Relaxed structures: La4IrSe2S

One point defect at a time was put into La4IrSe2S: Se-on-S antisite; S-on-Se antisite (site 2 of 2); Ir vacancy. The perfect cell has 32 atoms. Its lattice was held, and the atoms relaxed.

La4IrSe2S (P2/m), relaxed in r2SCAN:
{"group": "P2/m", "cell": {"a": 7.497, "b": 4.187, "c": 7.585, "beta": 110.35}, "sites": [["Ir", "1a", 0, 0, 0], ["La", "2m", 0.2562, 0, 0.7592], ["La", "2n", 0.2249, 0.5, 0.2196], ["S", "1e", 0.5, 0.5, 0], ["Se", "1f", 0, 0.5, 0.5], ["Se", "1g", 0.5, 0, 0.5]]}

La4IrSe2S (P2/m), relaxed in PBEsol:
{"group": "P2/m", "cell": {"a": 7.304, "b": 4.148, "c": 7.401, "beta": 109.01}, "sites": [["Ir", "1a", 0, 0, 0], ["La", "2m", 0.2524, 0, 0.7636], ["La", "2n", 0.236, 0.5, 0.2293], ["S", "1e", 0.5, 0.5, 0], ["Se", "1f", 0, 0.5, 0.5], ["Se", "1g", 0.5, 0, 0.5]]}

La4IrSe2S (P2/m), relaxed in r2SCAN+D3(BJ)-ATM:
{"group": "P2/m", "cell": {"a": 7.457, "b": 4.172, "c": 7.549, "beta": 110.29}, "sites": [["Ir", "1a", 0, 0, 0], ["La", "2m", 0.2564, 0, 0.759], ["La", "2n", 0.2261, 0.5, 0.2207], ["S", "1e", 0.5, 0.5, 0], ["Se", "1f", 0, 0.5, 0.5], ["Se", "1g", 0.5, 0, 0.5]]}

A neutral Se-on-S antisite in La4IrSe2S (P2/m), 32-atom cell, relaxed in r2SCAN:
{"group": "C2/m", "cell": {"a": 14.994, "b": 16.748, "c": 8.613, "beta": 124.34}, "sites": [["Ir", "8j", 0.2497, 0.3748, 0.0008], ["La", "4i", 0.2477, 0.5, 0.2203], ["La", "4i", 0.2498, 0.5, 0.7786], ["La", "8j", 0.0012, 0.3756, 0.7598], ["La", "8j", 0.0016, 0.1276, 0.7548], ["La", "8j", 0.247, 0.2494, 0.2194], ["S", "2b", 0, 0.5, 0], ["S", "4g", 0, 0.2503, 0], ["Se", "2a", 0, 0, 0], ["Se", "2c", 0, 0, 0.5], ["Se", "2d", 0, 0.5, 0.5], ["Se", "4h", 0, 0.2523, 0.5], ["Se", "8j", 0.25, 0.125, 0.5001]]}

A neutral Se-on-S antisite in La4IrSe2S (P2/m), 32-atom cell, relaxed in PBEsol:
{"group": "C2/m", "cell": {"a": 14.607, "b": 16.594, "c": 8.539, "beta": 124.96}, "sites": [["Ir", "8j", 0.2497, 0.3747, 0.0006], ["La", "4i", 0.247, 0.5, 0.2296], ["La", "4i", 0.2498, 0.5, 0.7682], ["La", "8j", 0.0052, 0.3755, 0.7641], ["La", "8j", 0.006, 0.1277, 0.7592], ["La", "8j", 0.2463, 0.2495, 0.2295], ["S", "2b", 0, 0.5, 0], ["S", "4g", 0, 0.2502, 0], ["Se", "2a", 0, 0, 0], ["Se", "2c", 0, 0, 0.5], ["Se", "2d", 0, 0.5, 0.5], ["Se", "4h", 0, 0.2524, 0.5], ["Se", "8j", 0.2497, 0.1249, 0.4998]]}

A neutral Se-on-S antisite in La4IrSe2S (P2/m), 32-atom cell, relaxed in r2SCAN+D3(BJ)-ATM:
{"group": "C2/m", "cell": {"a": 14.913, "b": 16.69, "c": 8.576, "beta": 124.35}, "sites": [["Ir", "8j", 0.2497, 0.3748, 0.0008], ["La", "4i", 0.2477, 0.5, 0.2213], ["La", "4i", 0.2498, 0.5, 0.7775], ["La", "8j", 0.001, 0.3756, 0.7595], ["La", "8j", 0.0014, 0.1276, 0.7546], ["La", "8j", 0.247, 0.2494, 0.2205], ["S", "2b", 0, 0.5, 0], ["S", "4g", 0, 0.2503, 0], ["Se", "2a", 0, 0, 0], ["Se", "2c", 0, 0, 0.5], ["Se", "2d", 0, 0.5, 0.5], ["Se", "4h", 0, 0.2523, 0.5], ["Se", "8j", 0.2499, 0.125, 0.5001]]}

A neutral S-on-Se antisite (site 2 of 2) in La4IrSe2S (P2/m), 32-atom cell, relaxed in r2SCAN:
{"group": "C2/m", "cell": {"a": 14.994, "b": 16.748, "c": 8.613, "beta": 124.34}, "sites": [["Ir", "2a", 0, 0, 0], ["Ir", "2b", 0, 0.5, 0], ["Ir", "4g", 0, 0.2488, 0], ["La", "4i", 0.2458, 0, 0.7536], ["La", "4i", 0.2479, 0, 0.2401], ["La", "8j", 0.0026, 0.1233, 0.7763], ["La", "8j", 0.0027, 0.3754, 0.7823], ["La", "8j", 0.2476, 0.2494, 0.2398], ["S", "2c", 0, 0, 0.5], ["S", "8j", 0.2497, 0.125, 0.9988], ["Se", "2d", 0, 0.5, 0.5], ["Se", "4h", 0, 0.2501, 0.5], ["Se", "8j", 0.2498, 0.125, 0.5007]]}

A neutral S-on-Se antisite (site 2 of 2) in La4IrSe2S (P2/m), 32-atom cell, relaxed in PBEsol:
{"group": "C2/m", "cell": {"a": 14.607, "b": 16.594, "c": 8.539, "beta": 124.96}, "sites": [["Ir", "2a", 0, 0, 0], ["Ir", "2b", 0, 0.5, 0], ["Ir", "4g", 0, 0.2482, 0], ["La", "4i", 0.2427, 0, 0.2345], ["La", "4i", 0.2486, 0, 0.7567], ["La", "8j", 0.0032, 0.123, 0.7643], ["La", "8j", 0.0035, 0.3756, 0.7738], ["La", "8j", 0.243, 0.2494, 0.2351], ["S", "2c", 0, 0, 0.5], ["S", "8j", 0.2496, 0.125, 0.999], ["Se", "2d", 0, 0.5, 0.5], ["Se", "4h", 0, 0.2507, 0.5], ["Se", "8j", 0.25, 0.125, 0.5005]]}

A neutral S-on-Se antisite (site 2 of 2) in La4IrSe2S (P2/m), 32-atom cell, relaxed in r2SCAN+D3(BJ)-ATM:
{"group": "C2/m", "cell": {"a": 14.913, "b": 16.69, "c": 8.576, "beta": 124.35}, "sites": [["Ir", "2a", 0, 0, 0], ["Ir", "2b", 0, 0.5, 0], ["Ir", "4g", 0, 0.2488, 0], ["La", "4i", 0.2456, 0, 0.7534], ["La", "4i", 0.2481, 0, 0.2403], ["La", "8j", 0.0027, 0.1232, 0.7751], ["La", "8j", 0.0027, 0.3754, 0.7813], ["La", "8j", 0.2477, 0.2494, 0.24], ["S", "2c", 0, 0, 0.5], ["S", "8j", 0.2497, 0.125, 0.9989], ["Se", "2d", 0, 0.5, 0.5], ["Se", "4h", 0, 0.2502, 0.5], ["Se", "8j", 0.2499, 0.125, 0.5007]]}

A neutral Ir vacancy in La4IrSe2S (P2/m), 32-atom cell, relaxed in r2SCAN:
{"group": "C2/m", "cell": {"a": 14.994, "b": 16.748, "c": 8.613, "beta": 124.34}, "sites": [["Ir", "2b", 0, 0.5, 0], ["Ir", "4g", 0, 0.2463, 0], ["La", "4i", 0.2461, 0.5, 0.7553], ["La", "4i", 0.2477, 0.5, 0.2397], ["La", "8j", 0.0028, 0.376, 0.7779], ["La", "8j", 0.0032, 0.1317, 0.7706], ["La", "8j", 0.2472, 0.2492, 0.2392], ["S", "8j", 0.248, 0.1242, 0.9985], ["Se", "2c", 0, 0, 0.5], ["Se", "2d", 0, 0.5, 0.5], ["Se", "4h", 0, 0.2516, 0.5], ["Se", "8j", 0.248, 0.1241, 0.4973]]}

A neutral Ir vacancy in La4IrSe2S (P2/m), 32-atom cell, relaxed in PBEsol:
{"group": "C2/m", "cell": {"a": 14.607, "b": 16.594, "c": 8.539, "beta": 124.96}, "sites": [["Ir", "2b", 0, 0.5, 0], ["Ir", "4g", 0, 0.2463, 0], ["La", "4i", 0.2454, 0.5, 0.2366], ["La", "4i", 0.2492, 0.5, 0.7587], ["La", "8j", 0.0032, 0.376, 0.7697], ["La", "8j", 0.004, 0.1292, 0.7646], ["La", "8j", 0.2444, 0.2497, 0.2364], ["S", "8j", 0.2492, 0.1247, 0.9994], ["Se", "2c", 0, 0, 0.5], ["Se", "2d", 0, 0.5, 0.5], ["Se", "4h", 0, 0.2509, 0.5], ["Se", "8j", 0.2487, 0.1244, 0.4983]]}

A neutral Ir vacancy in La4IrSe2S (P2/m), 32-atom cell, relaxed in r2SCAN+D3(BJ)-ATM:
{"group": "C2/m", "cell": {"a": 14.913, "b": 16.69, "c": 8.576, "beta": 124.35}, "sites": [["Ir", "2b", 0, 0.5, 0], ["Ir", "4g", 0, 0.2462, 0], ["La", "4i", 0.2467, 0.5, 0.756], ["La", "4i", 0.2479, 0.5, 0.2398], ["La", "8j", 0.0029, 0.3758, 0.7768], ["La", "8j", 0.0033, 0.1309, 0.7704], ["La", "8j", 0.2475, 0.2493, 0.2396], ["S", "8j", 0.2483, 0.1243, 0.9986], ["Se", "2c", 0, 0, 0.5], ["Se", "2d", 0, 0.5, 0.5], ["Se", "4h", 0, 0.2514, 0.5], ["Se", "8j", 0.2482, 0.1242, 0.4976]]}
